Computed properties of NbSi4C5 (I-4m2)

This crystal was modelled from SnSi4C5 (I-4m2; itself made from SiC by substitution) by replacing Sn by Nb.

Structure relaxed by PBEsol in a DFT program. Relaxed separately: the machine-learned potential PET-OMat-S and r2SCAN.

Computing times, on virtual CPUs of a shared Intel Xeon (Granite Rapids) server
Method | k-points | One run
PBEsol | 11×11×11 | 1.6 min on 1 CPU
r2SCAN | 11×11×11 | 72 s on 1 CPU
PET-OMat-S | n/a | under 1 s on 1 CPU
One run is the wall time to compute the 10-atom cell from scratch, at fixed geometry with those k-points, plus any analysis of its bands, orbitals and charges, which differs between methods.

The density of states is a broadened average over interpolated bands, and can be 20% or more from the value at the Fermi level itself. The formation energy's elemental references include diamond-cubic C.

Tetragonal, I-4m2 (No. 119), with a = 3.120 Å, c = 22.751 Å
C 4e (0, 0, 0.1902), 4e (0, 0, 0.4051), 2a (0, 0, 0)
Si 4f (1/2, 0, 0.0473), 4f (0, 1/2, 0.1430)
Nb 2d (1/2, 0, 1/4)

At 0 K, PET-OMat-S finds no imaginary vibration at the zone centre.

Property | Method and value
Formation energy (eV/atom) | PBEsol gives −0.044, PET-OMat-S gives −0.065, r2SCAN gives −0.127
Volume per atom (Å³) | PBEsol gives 11.07, PET-OMat-S gives 11.25, r2SCAN gives 11.13
Bulk modulus (GPa) | PET-OMat-S gives 197
Density of states at E_F (states/eV per atom) | PBEsol gives 0.26, r2SCAN gives 0.33

It has no band gap in PBEsol, and the states at the Fermi level are mainly Nb d. The tight-binding model GFN1-xTB disagrees on the density of states at E_F, giving 0.57 states/eV per atom.